Computed properties of ScBi2Sb (Cmc21)

This crystal was modelled from HfBi3 (Cmcm) by replacing 33.3% of the Bi by Sb in an ordered pattern, then replacing Hf by Sc.

How was it computed?
r2SCAN: meta-GGA DFT (our DFT code), gave the structure
HSE06: hybrid DFT (our DFT code), relaxed for itself
PBEsol: plane-wave DFT (our DFT code), relaxed for itself

Computing times, on virtual CPUs of a shared AMD EPYC server
Method | k-points | One run
r2SCAN (our DFT code) | 9×9×4 | 2.9 min on 1 CPU
PBEsol (our DFT code) | 9×9×4 | 94 s on 1 CPU
SCAN (VASP) | 9×9×4 | not given
HSE06 (our DFT code) | 7×7×3 | 79 s on 6 CPUs
One run is the wall time to compute the 8-atom cell from scratch, at fixed geometry with those k-points, plus any analysis of its bands, orbitals and charges, which differs between methods.

HSE06 tends to make a metal's bands too wide and its moments too large, so a GGA is often nearer to measurement. The density of states is a broadened average over interpolated bands, and can be 20% or more from the value at the Fermi level itself.

Where are the atoms?
The crystal is orthorhombic (Cmc21). Its primitive cell in POSCAR format:
ScBi2Sb
1.0
2.0648 -5.296 0
2.0648 5.296 0
0 0 10.1423
Sc Bi Sb
2 4 2
Direct
0.7691 0.2309 0.2492
0.2309 0.7691 0.7492
0.0536 0.9464 0.2512
0.9464 0.0536 0.7512
0.3756 0.6244 0.4675
0.6244 0.3756 0.9675
0.6613 0.3387 0.532
0.3387 0.6613 0.032

What does the calculation predict?
Formation energy (eV/atom): r2SCAN gives −0.329, HSE06 gives −0.345, PBEsol gives −0.363
Volume per atom (Å³): r2SCAN gives 27.73, HSE06 gives 27.38, PBEsol gives 26.36
Bulk modulus (GPa): r2SCAN gives 52, HSE06 gives 54, PBEsol gives 58
Density of states at E_F (states/eV per atom): r2SCAN gives 0.50, HSE06 gives 0.45, PBEsol gives 0.55
Shear modulus (GPa): r2SCAN gives 22, HSE06 gives 27
Debye temperature from elasticity (K): r2SCAN gives 173, HSE06 gives 192

It has no band gap in r2SCAN, and the states at the Fermi level are mainly Bi p and Sc d. It has none in HSE06 either.

What is known of its stability?
At 0 K, PBEsol finds no imaginary vibration at the zone centre.